AgCu2InBi2 (P-4m2)

This crystal was built from AgAu2InSb2 (P-4m2; itself made from AuIn2 by substitution) by replacing Sb by Bi, then replacing Au by Cu.

Method
We optimised the atoms and lattice with plane-wave r2SCAN in VASP, keeping the symmetry. For comparison we relaxed it with PBEsol (VASP), the machine-learned potential PET-OMat-S and r2SCAN-L (VASP).

Computing times, on virtual CPUs of a shared Intel Xeon server
Method | k-points | One run
r2SCAN (VASP) | 8×8×6 | 4.1 min on 4 CPUs
PBEsol (VASP) | 8×8×6 | 2.6 min on 1 CPU
SCAN (VASP) | 8×8×6 | 16 min on 2 CPUs
r2SCAN-L (VASP) | 8×8×6 | 2.7 min on 16 CPUs
PET-OMat-S | n/a | under 1 s on 1 CPU
One run is the wall time to compute the 6-atom cell from scratch, at fixed geometry with those k-points, plus any analysis of its bands, orbitals and charges, which differs between methods.

Optical values are for the mean permittivity over polarisations, from direct transitions, broadened by 0.1 eV or more, and lack excitons, local fields and phonons. They have a k-mesh of their own (14×14×10), which can leave them a few per cent off. Free electrons have Gaussian fillings of 0.2 eV here, and an assumed damping of 0.1 eV. In tests on known metals, the reflectance of orange or red light was typically 5 points off, but up to 30 in coloured ones such as copper and gold. In tests on known crystals, the index and extinction at 193 nm were typically 0.1 off, and at times 0.6. r2SCAN-L is an orbital-free form of r2SCAN, which takes the density's Laplacian in place of the kinetic energy density. The density of states is a broadened average over interpolated bands, and can be 20% or more from the value at the Fermi level itself. The k-mesh alone can make changes of about 3% in the density of states, so its trend here is hardly resolved.

Structure
Tetragonal, P-4m2 (No. 115), with a = 4.539 Å, c = 6.479 Å
Ag 1b (1/2, 1/2, 0)
In 1d (0, 0, 1/2)
Bi 1c (1/2, 1/2, 1/2), 1a (0, 0, 0)
Cu 2g (0, 1/2, 0.248)

Stability
At 0 K, PET-OMat-S finds no imaginary vibration in a supercell of 48 atoms. In r2SCAN it is unstable against its elements.

Properties
Property | Method and value
Formation energy (eV/atom) | r2SCAN gives 0.111, PBEsol gives 0.106, PET-OMat-S gives 0.110
Volume per atom (Å³) | r2SCAN gives 22.25, PBEsol gives 21.68, PET-OMat-S gives 22.93, r2SCAN-L gives 22.73
Reflectance at 589 nm (%) | r2SCAN gives 72.3, PBEsol gives 71.9, r2SCAN-L gives 69.6
Refractive index at 589 nm | r2SCAN gives 2.04, PBEsol gives 1.93, r2SCAN-L gives 1.94
Extinction coefficient at 193 nm | r2SCAN gives 1.88, PBEsol gives 1.89, r2SCAN-L gives 1.86
Bulk modulus (GPa) | PET-OMat-S gives 59
Density of states within 0.4 eV of E_F (states/eV per atom) | r2SCAN gives 0.35, PBEsol gives 0.36, r2SCAN-L gives 0.38

It has no band gap in r2SCAN.